Crystal record: SiN3Cl (P21/m)

This crystal was derived from PbN3Cl (P21/m) by replacing Pb by Si.

How was it computed?
Our DFT code relaxed the cell in PBEsol, with our DFT code's soft PAW datasets, plane waves to 420 eV, Gaussian smearing of 0.02 eV. That geometry also served for the hybrid HSE06 (VASP).

Computing times, on virtual CPUs of a shared AMD EPYC server
Method | k-points | One run
PBEsol (our DFT code) | 5×6×3 | 24 s on 1 CPU
r2SCAN (our DFT code) | 5×6×3 | 19 s on 1 CPU
PBE0 (VASP) | 3×3×2 | not given
HSE06 (VASP) | 3×3×2 | not given
One run is the wall time to compute the 10-atom cell from scratch, at fixed geometry with those k-points, plus any analysis of its bands, orbitals and charges, which differs between methods.

An atom moved by 1.1 Å as the cell relaxed, so its bonds may not be those that it was built with. The cell's proportions changed by 87% as it relaxed.

Where are the atoms?
The crystal is monoclinic (P21/m). Its primitive cell in fractional coordinates:
a, b, c = 5.671, 3.176, 10.641 Å; α, β, γ = 90°, 97.42°, 90°
N 0.1246 0.75 0.7974
N 0.8754 0.25 0.2026
N 0.3409 0.75 0.8356
N 0.6591 0.25 0.1644
N 0.5396 0.75 0.8699
N 0.4604 0.25 0.1301
Cl 0.7277 0.75 0.4189
Cl 0.2723 0.25 0.5811
Si 0.0113 0.75 0.3068
Si 0.9887 0.25 0.6932

What does the calculation predict?
Method | Band gap (eV) | Formation energy (eV/atom) | Volume per atom (Å³) | Mean static permittivity
PBEsol | 1.93 | 0.170 | 19.01 | 6.5
HSE06 | 2.85 | n/a | n/a | n/a

In PBEsol the gap is indirect; the valence edge is mainly Si s, N p and Si p; the conduction edge is mainly N p and Si p. PBE0 typically makes a semiconductor's gap 0.5 eV too wide. The hybrid PBE0 in the program VASP disagrees on the band gap, giving 3.59 eV. rMS-RPBEl in the program VASP has no result, as its relaxation didn't settle in 14 steps. The machine-learned potential MACE-MPA-0 has no result, as it relaxes the crystal to another structure.

What is known of its stability?
At 0 K, PBEsol finds no imaginary vibration at the zone centre. In PBEsol it is unstable against its elements.